Crystal record: Ag2CdSnS2Se2 (C2)

The starting structure is a calculated one from the Open Quantum Materials Database.

How was it computed?
Our DFT code relaxed the cell in r2SCAN, with our DFT code's soft PAW datasets, plane waves to 500 eV, Gaussian smearing of 0.02 eV. A copy was also relaxed with the hybrid HSE06 (VASP) and PBEsol (our DFT code).

Computing times, on virtual CPUs of a shared AMD EPYC server
Method | k-points | One run
r2SCAN (our DFT code) | 5×5×5 | 2.3 min on 1 CPU
PBEsol (our DFT code) | 5×5×5 | 72 s on 1 CPU
r2SCAN+D3(BJ) (our DFT code) | 5×5×5 | 63 s on 1 CPU
HISS (our DFT code) | 3×3×3 | 2.1 min on 1 CPU
HSE06 (VASP) | 3×3×3 | not given
One run is the wall time to compute the 8-atom cell from scratch, at fixed geometry with those k-points, plus any analysis of its bands, orbitals and charges, which differs between methods. Semilocal runs correct the energies, forces and stresses of HISS (our DFT code) and HSE06 (VASP) for a coarse k-mesh, and a single run's time leaves them out.

The formation energy's elemental references include the S8 molecule. The HSE06 k-mesh is coarse, which can put its gap about 0.05 eV off.

What does the calculation predict?
Property | Method and value
Band gap (eV) | r2SCAN gives 0.42, HSE06 gives 1.08, PBEsol gives 0.00
Formation energy (eV/atom) | r2SCAN gives −0.443, HSE06 gives −0.441, PBEsol gives −0.323
Volume per atom (Å³) | r2SCAN gives 26.19, HSE06 gives 26.42, PBEsol gives 25.37
Bulk modulus (GPa) | PBEsol gives 57
Harmonic-mean electron mass (m_e) | r2SCAN gives 0.084
Harmonic-mean hole mass (m_e) | r2SCAN gives 0.22

In r2SCAN the valence edge is mainly Se p, S p and Ag d. The hybrid HISS in our DFT code disagrees on the band gap, giving 1.54 eV.

What is known of its stability?
At 0 K, r2SCAN finds no imaginary vibration at the zone centre.

Where are the atoms?
The crystal is monoclinic (C2). Its primitive cell in POSCAR format:
Ag2CdSnS2Se2
1.0
6.7482 -2.9258 0.0518
6.7482 2.9258 0.0518
-2.5609 0 5.2863
S Se Ag Cd Sn
2 2 2 1 1
Direct
0.8749 0.3592 0.3748
0.6408 0.1251 0.6252
0.3666 0.8897 0.8674
0.1103 0.6334 0.1326
0.253 0.2474 0.2845
0.7526 0.747 0.7155
0.5016 0.4984 0
0.9925 0.0075 0.5